Relaxed structures: Ba2Ir3AgSn4

In Ba2Ir3AgSn4, one Sn atom in 12 (site 1 of 3) was replaced by Al, Pb or Bi. All runs used one cell of 30 atoms, in which the atoms and the lattice relaxed.

Ba2Ir3AgSn4 (C222), relaxed in r2SCAN:
{"group": "C222", "cell": {"a": 6.685, "b": 6.694, "c": 10.754}, "sites": [["Ag", "2b", 0, 0.5, 0], ["Ba", "4k", 0.25, 0.25, 0.2485], ["Ir", "2a", 0, 0, 0], ["Ir", "4k", 0.25, 0.25, 0.623], ["Sn", "2c", 0, 0.5, 0.5], ["Sn", "2d", 0, 0, 0.5], ["Sn", "4k", 0.25, 0.25, 0.8708]]}

Ba2Ir3AgSn4 (C222), relaxed in PBEsol:
{"group": "C222", "cell": {"a": 6.611, "b": 6.618, "c": 10.719}, "sites": [["Ag", "2b", 0, 0.5, 0], ["Ba", "4k", 0.25, 0.25, 0.249], ["Ir", "2a", 0, 0, 0], ["Ir", "4k", 0.25, 0.25, 0.624], ["Sn", "2c", 0, 0.5, 0.5], ["Sn", "2d", 0, 0, 0.5], ["Sn", "4k", 0.25, 0.25, 0.8705]]}

Al substituting for Sn (site 1 of 3) in Ba2Ir3AgSn4 (C222), 1 in 12, relaxed in r2SCAN:
{"group": "C222", "cell": {"a": 6.626, "b": 19.898, "c": 10.831}, "sites": [["Ag", "2b", 0, 0.5, 0], ["Ag", "4g", 0, 0.1688, 0], ["Al", "2c", 0, 0.5, 0.5], ["Ba", "4k", 0.25, 0.25, 0.2528], ["Ba", "8l", 0.2491, 0.0822, 0.7509], ["Ir", "2a", 0, 0, 0], ["Ir", "4g", 0, 0.3318, 0], ["Ir", "4k", 0.25, 0.25, 0.6192], ["Ir", "8l", 0.2403, 0.4211, 0.3773], ["Sn", "2d", 0, 0, 0.5], ["Sn", "4h", 0, 0.1644, 0.5], ["Sn", "4h", 0, 0.3363, 0.5], ["Sn", "4k", 0.25, 0.25, 0.866], ["Sn", "8l", 0.249, 0.4158, 0.1284]]}

Al substituting for Sn (site 1 of 3) in Ba2Ir3AgSn4 (C222), 1 in 12, relaxed in PBEsol:
{"group": "C222", "cell": {"a": 6.544, "b": 19.696, "c": 10.797}, "sites": [["Ag", "2b", 0, 0.5, 0], ["Ag", "4g", 0, 0.1691, 0], ["Al", "2c", 0, 0.5, 0.5], ["Ba", "4k", 0.25, 0.25, 0.2537], ["Ba", "8l", 0.2492, 0.082, 0.7505], ["Ir", "2a", 0, 0, 0], ["Ir", "4g", 0, 0.3313, 0], ["Ir", "4k", 0.25, 0.25, 0.6198], ["Ir", "8l", 0.2402, 0.4212, 0.3758], ["Sn", "2d", 0, 0, 0.5], ["Sn", "4h", 0, 0.1641, 0.5], ["Sn", "4h", 0, 0.3362, 0.5], ["Sn", "4k", 0.25, 0.25, 0.8647], ["Sn", "8l", 0.249, 0.4156, 0.1286]]}

Al substituting for Sn (site 1 of 3) in Ba2Ir3AgSn4 (C222), 1 in 12, relaxed in HSE06:
{"group": "C222", "cell": {"a": 6.606, "b": 19.912, "c": 10.771}, "sites": [["Ag", "2b", 0, 0.5, 0], ["Ag", "4g", 0, 0.1699, 0], ["Al", "2c", 0, 0.5, 0.5], ["Ba", "4k", 0.25, 0.25, 0.2548], ["Ba", "8l", 0.2482, 0.0821, 0.7509], ["Ir", "2a", 0, 0, 0], ["Ir", "4g", 0, 0.3314, 0], ["Ir", "4k", 0.25, 0.25, 0.6173], ["Ir", "8l", 0.2397, 0.4215, 0.3765], ["Sn", "2d", 0, 0, 0.5], ["Sn", "4h", 0, 0.1636, 0.5], ["Sn", "4h", 0, 0.3367, 0.5], ["Sn", "4k", 0.25, 0.25, 0.864], ["Sn", "8l", 0.2488, 0.4153, 0.1276]]}

Pb substituting for Sn (site 1 of 3) in Ba2Ir3AgSn4 (C222), 1 in 12, relaxed in r2SCAN:
{"group": "C222", "cell": {"a": 6.721, "b": 20.144, "c": 10.724}, "sites": [["Ag", "2b", 0, 0.5, 0], ["Ag", "4g", 0, 0.1651, 0], ["Ba", "4k", 0.25, 0.25, 0.246], ["Ba", "8l", 0.2498, 0.084, 0.7515], ["Ir", "2a", 0, 0, 0], ["Ir", "4g", 0, 0.3343, 0], ["Ir", "4k", 0.25, 0.25, 0.6252], ["Ir", "8l", 0.2434, 0.0861, 0.3766], ["Pb", "2c", 0, 0.5, 0.5], ["Sn", "2d", 0, 0, 0.5], ["Sn", "4h", 0, 0.1686, 0.5], ["Sn", "4h", 0, 0.3322, 0.5], ["Sn", "4k", 0.25, 0.25, 0.8739], ["Sn", "8l", 0.2498, 0.4174, 0.1293]]}

Pb substituting for Sn (site 1 of 3) in Ba2Ir3AgSn4 (C222), 1 in 12, relaxed in PBEsol:
{"group": "C222", "cell": {"a": 6.641, "b": 19.918, "c": 10.696}, "sites": [["Ag", "2b", 0, 0.5, 0], ["Ag", "4g", 0, 0.1652, 0], ["Ba", "4k", 0.25, 0.25, 0.2466], ["Ba", "8l", 0.2497, 0.0841, 0.7512], ["Ir", "2a", 0, 0, 0], ["Ir", "4g", 0, 0.3344, 0], ["Ir", "4k", 0.25, 0.25, 0.6262], ["Ir", "8l", 0.2436, 0.0859, 0.3755], ["Pb", "2c", 0, 0.5, 0.5], ["Sn", "2d", 0, 0, 0.5], ["Sn", "4h", 0, 0.1685, 0.5], ["Sn", "4h", 0, 0.3324, 0.5], ["Sn", "4k", 0.25, 0.25, 0.8735], ["Sn", "8l", 0.2498, 0.4174, 0.1297]]}

Pb substituting for Sn (site 1 of 3) in Ba2Ir3AgSn4 (C222), 1 in 12, relaxed in HSE06:
{"group": "C222", "cell": {"a": 6.748, "b": 20.094, "c": 10.622}, "sites": [["Ag", "2b", 0, 0.5, 0], ["Ag", "4g", 0, 0.1649, 0], ["Ba", "4k", 0.25, 0.25, 0.2461], ["Ba", "8l", 0.2497, 0.0841, 0.7514], ["Ir", "2a", 0, 0, 0], ["Ir", "4g", 0, 0.3343, 0], ["Ir", "4k", 0.25, 0.25, 0.6252], ["Ir", "8l", 0.2439, 0.086, 0.3773], ["Pb", "2c", 0, 0.5, 0.5], ["Sn", "2d", 0, 0, 0.5], ["Sn", "4h", 0, 0.1686, 0.5], ["Sn", "4h", 0, 0.3321, 0.5], ["Sn", "4k", 0.25, 0.25, 0.8742], ["Sn", "8l", 0.2495, 0.4175, 0.1295]]}

Bi substituting for Sn (site 1 of 3) in Ba2Ir3AgSn4 (C222), 1 in 12, relaxed in r2SCAN:
{"group": "C222", "cell": {"a": 6.716, "b": 20.232, "c": 10.691}, "sites": [["Ag", "2b", 0, 0.5, 0], ["Ag", "4g", 0, 0.1645, 0], ["Ba", "4k", 0.25, 0.25, 0.2456], ["Ba", "8l", 0.2492, 0.4158, 0.751], ["Bi", "2c", 0, 0.5, 0.5], ["Ir", "2a", 0, 0, 0], ["Ir", "4g", 0, 0.3349, 0], ["Ir", "4k", 0.25, 0.25, 0.6259], ["Ir", "8l", 0.2444, 0.0861, 0.3781], ["Sn", "2d", 0, 0, 0.5], ["Sn", "4h", 0, 0.1683, 0.5], ["Sn", "4h", 0, 0.3311, 0.5], ["Sn", "4k", 0.25, 0.25, 0.8749], ["Sn", "8l", 0.2495, 0.0825, 0.1303]]}

Bi substituting for Sn (site 1 of 3) in Ba2Ir3AgSn4 (C222), 1 in 12, relaxed in PBEsol:
{"group": "C222", "cell": {"a": 6.638, "b": 19.999, "c": 10.664}, "sites": [["Ag", "2b", 0, 0.5, 0], ["Ag", "4g", 0, 0.164, 0], ["Ba", "4k", 0.25, 0.25, 0.2456], ["Ba", "8l", 0.2494, 0.4156, 0.7505], ["Bi", "2c", 0, 0.5, 0.5], ["Ir", "2a", 0, 0, 0], ["Ir", "4g", 0, 0.3354, 0], ["Ir", "4k", 0.25, 0.25, 0.6276], ["Ir", "8l", 0.2448, 0.086, 0.3773], ["Sn", "2d", 0, 0, 0.5], ["Sn", "4h", 0, 0.1685, 0.5], ["Sn", "4h", 0, 0.3311, 0.5], ["Sn", "4k", 0.25, 0.25, 0.8754], ["Sn", "8l", 0.2496, 0.0822, 0.131]]}

Bi substituting for Sn (site 1 of 3) in Ba2Ir3AgSn4 (C222), 1 in 12, relaxed in HSE06:
{"group": "C222", "cell": {"a": 6.728, "b": 20.19, "c": 10.602}, "sites": [["Ag", "2b", 0, 0.5, 0], ["Ag", "4g", 0, 0.1647, 0], ["Ba", "4k", 0.25, 0.25, 0.2463], ["Ba", "8l", 0.249, 0.4159, 0.7506], ["Bi", "2c", 0, 0.5, 0.5], ["Ir", "2a", 0, 0, 0], ["Ir", "4g", 0, 0.3345, 0], ["Ir", "4k", 0.25, 0.25, 0.6255], ["Ir", "8l", 0.2452, 0.0859, 0.3786], ["Sn", "2d", 0, 0, 0.5], ["Sn", "4h", 0, 0.168, 0.5], ["Sn", "4h", 0, 0.331, 0.5], ["Sn", "4k", 0.25, 0.25, 0.8745], ["Sn", "8l", 0.2496, 0.0826, 0.1303]]}
